Computed properties of Sn6Ge2SSe5Te2 (Pm)

This crystal was modelled from Ge8SSe5Te2 (Pm; itself made from GeSe by substitution) by replacing 75% of the Ge by Sn in an ordered pattern.

How was it computed?
VASP relaxed the cell in rev-vdW-DF2, with PBE PAW potentials (S, Ge_d, Se, Sn_d, Te), a 500 eV cutoff, Gaussian smearing of 0.02 eV. That geometry also served for the hybrid HSE06@PBE (GPAW).

Computing times, on virtual CPUs of a shared server
Method | k-points | One run
rev-vdW-DF2 (VASP) | 3×7×3 | not given
HSE06@PBE (GPAW) | 2×4×2 | 6.6 min on 6 CPUs
One run is the wall time to compute the 16-atom cell from scratch, at fixed geometry with those k-points, plus any analysis of its bands, orbitals and charges, which differs between methods.

Spin-orbit coupling is left out of the properties listed below, though the crystal holds Te. The formation energy's elemental references include the S8 molecule.

Where are the atoms?
The crystal is monoclinic (Pm). Its primitive cell in fractional coordinates:
a, b, c = 9.075, 4.154, 12.463 Å; α, β, γ = 90°, 111.34°, 90°
S 0.3267 0.5 0.1451
Sn 0.0032 0 0.1156
Sn 0.9881 0.5 0.8764
Sn 0.9204 0.5 0.3841
Sn 0.4696 0.5 0.8902
Sn 0.3891 0.5 0.3716
Sn 0.6153 0 0.6093
Ge 0.1255 0 0.6322
Ge 0.4801 0 0.1215
Se 0.1836 0 0.8506
Se 0.8142 0.5 0.1455
Se 0.3178 0.5 0.65
Se 0.8366 0.5 0.6392
Se 0.1724 0 0.3535
Te 0.6702 0 0.3533
Te 0.6873 0 0.8617

What is known of its stability?
Its rev-vdW-DF2 energy of mixing from Ge8SSe5Te2 and Sn8SSe5Te2 in the Pm structure is +15 meV/atom.

What does the calculation predict?
Property | Method and value
Band gap (eV) | rev-vdW-DF2 gives 0.62, HSE06@PBE gives 0.85
Formation energy (eV/atom) | rev-vdW-DF2 gives −0.359
Volume per atom (Å³) | rev-vdW-DF2 gives 27.35
Harmonic-mean electron mass (m_e) | rev-vdW-DF2 gives 0.224

In rev-vdW-DF2 the gap is indirect; the valence edge is mainly Sn s, Se p and Te p. Local-orbital optB88-vdW in the program CP2K disagrees on the volume per atom, giving 29.82 Å³.